Trigonal BAl2P2Sb from first principles

BAl2P2Sb was derived from GaAl2P2Sb (P3m1; itself made from AlP by substitution) by replacing Ga by B.

We optimised the atoms and lattice with plane-wave PBEsol in VASP, keeping the symmetry. We then ran the hybrid HSE06 (VASP) on the result.

Computing times, on virtual CPUs of a shared Intel Xeon server
Method | k-points | One run
PBEsol (VASP) | 11×11×4 | not given
SCAN (GPAW) | 11×11×4 | 3.4 min on 2 CPUs
HSE06 (VASP) | 6×6×2 | not given
One run is the wall time to compute the 6-atom cell from scratch, at fixed geometry with those k-points, plus any analysis of its bands, orbitals and charges, which differs between methods.

Spin-orbit coupling is left out of the properties listed below, though the crystal holds Sb. The formation energy's elemental references include orthorhombic P. For the thermal conductivity, force constants were fitted to randomly displaced supercells, with k-meshes of their own, for the phonons' Boltzmann equation with three-phonon, four-phonon and isotope scattering. The crystal is perfect, ordered and at its 0 K volume, and conduction by electrons is left out. With PBEsol, half of 51 measured crystals came within a fifth and nine in ten within a factor of 1.7, not counting the softest and most anharmonic, for which no value is given. A random alloy can conduct several times less than an ordered one. A learned potential lacks long-range dipole forces, and is typically 10 to 25% from DFT.

data_BAl2P2Sb
_symmetry_space_group_name_H-M 'P3m1'
_symmetry_Int_Tables_number 156
_cell_length_a 3.804
_cell_length_b 3.804
_cell_length_c 9.463
_cell_angle_alpha 90
_cell_angle_beta 90
_cell_angle_gamma 120
loop_
_atom_site_label
_atom_site_fract_x
_atom_site_fract_y
_atom_site_fract_z
Al1 0.6667 0.3333 0.659
Al2 0.3333 0.6667 0.3212
P1 0.3333 0.6667 0.5713
P2 0 0 0.2323
B1 0 0 0.024
Sb1 0.6667 0.3333 0.9423

Property | PBEsol | HSE06
Band gap (eV) | 0.66 | 1.39
Formation energy (eV/atom) | −0.232 | n/a
Volume per atom (Å³) | 19.76 | n/a
Mean lattice thermal conductivity at 300 K (W/(m K)) | 53.9 | n/a

In PBEsol the gap is indirect; the valence edge is mainly Sb p, B p and P p. The machine-learned potential PET-MAD-S 1.6 disagrees on the formation energy, giving −0.356 eV/atom.

At 0 K, PBEsol finds no imaginary vibration at the zone centre.